Crystal record: TaSi4CGe4 (Imm2)

This crystal was derived from SnSi4CGe4 (Imm2; itself made from SiGe by substitution) by replacing Sn by Ta.

Method
r2SCAN: meta-GGA DFT, gave the structure
PBE: plane-wave DFT, relaxed for itself
MACE-MPA-0: machine-learned potential, relaxed for itself

Computing times, on virtual CPUs of a shared Intel Xeon (Granite Rapids) server
Method | k-points | One run
r2SCAN | 8×8×8 | 2.9 min on 4 CPUs
PBE | 8×8×8 | 2.4 min on 2 CPUs
r2SCAN+rVV10 | 8×8×8 | 5.3 min on 1 CPU
MACE-MPA-0 | n/a | under 1 s on 1 CPU
One run is the wall time to compute the 10-atom cell from scratch, at fixed geometry with those k-points, plus any analysis of its bands, orbitals and charges, which differs between methods.

A machine-learned potential finds that this structure, once disturbed, distorts and gains at least 15 meV per atom. The density of states is a broadened average over interpolated bands, and can be 20% or more from the value at the Fermi level itself. The formation energy's elemental references include diamond-cubic C.

Structure
Orthorhombic, Imm2 (No. 44), with a = 3.687 Å, b = 3.841 Å, c = 27.292 Å
C 2b (1/2, 0, 0.1535)
Si 2a (0, 0, 0.0045), 2a (0, 0, 0.1823), 2a (0, 0, 0.7944), 2a (0, 0, 0.3994)
Ge 2b (0, 1/2, 0.0555), 2b (0, 1/2, 0.2402), 2b (1/2, 0, 0.3455), 2b (0, 1/2, 0.4504)
Ta 2a (0, 0, 0.6242)

Stability
At 0 K, MACE-MPA-0 finds it unstable against strain. In r2SCAN it is unstable against its elements.

Properties
Method | Formation energy (eV/atom) | Volume per atom (Å³) | Density of states at E_F (states/eV per atom)
r2SCAN | 0.235 | 19.33 | 0.38
PBE | 0.246 | 19.78 | 0.40
MACE-MPA-0 | 0.187 | 19.44 | n/a

It has no band gap in r2SCAN, and the states at the Fermi level are mainly Ta d, Ge p and Si p.